BiSb5Se3Te6 (Cm)

The starting structure is that of Sb2SeTe2 (R-3m), with 1/6 of the Sb replaced by Bi in one ordered arrangement.

Method
We optimised the atoms and lattice with plane-wave PBE+D3(BJ) in GPAW, keeping the symmetry. For comparison we relaxed it with the machine-learned potential PET-OMAD-S+D3(BJ).

Computing times, on virtual CPUs of a shared server
Method | k-points | One run
PBE+D3(BJ) (GPAW) | 6×6×3 | 8.2 min on 8 CPUs
PET-OMAD-S+D3(BJ) | n/a | under 1 s on 1 CPU
One run is the wall time to compute the 15-atom cell from scratch, at fixed geometry with those k-points, plus any analysis of its bands, orbitals and charges, which differs between methods.

Properties
Formation energy (eV/atom): PBE+D3(BJ) gives −0.206, PET-OMAD-S+D3(BJ) gives −0.200
Volume per atom (Å³): PBE+D3(BJ) gives 29.88, PET-OMAD-S+D3(BJ) gives 28.33
Bulk modulus (GPa): PET-OMAD-S+D3(BJ) gives 47

Stability
At 0 K, PET-OMAD-S+D3(BJ) finds no imaginary vibration in a supercell of 60 atoms.

Structure
The crystal is monoclinic (Cm). Its primitive cell in extended XYZ format, in Å:
15
Lattice="0 -4.1979 0 -10.9133 2.099 -0.0022 4.8481 0 -9.7815" pbc="T T T"
Se -1.2 -2.099 -4.863
Se -8.48 -2.099 -4.886
Se -4.874 0 -4.869
Sb -6.074 -2.099 -6.659
Sb -7.287 0 -3.105
Sb -3.642 -2.099 -3.115
Sb 1.234 -2.099 -6.661
Sb 0.008 0 -3.114
Te -6.067 -2.099 -1.366
Te 3.638 -2.099 -8.393
Te -2.413 0 -1.387
Te -3.714 -2.099 -8.471
Te -9.715 0 -1.378
Te 0.073 0 -8.43
Bi -2.433 0 -6.682

Bi has 3 Se at 3.04 and 3 Te at 3.04 to 3.06 Å; Sb has 3 Se at 2.99 to 3.03 and 3 Te at 2.96 to 2.99 Å.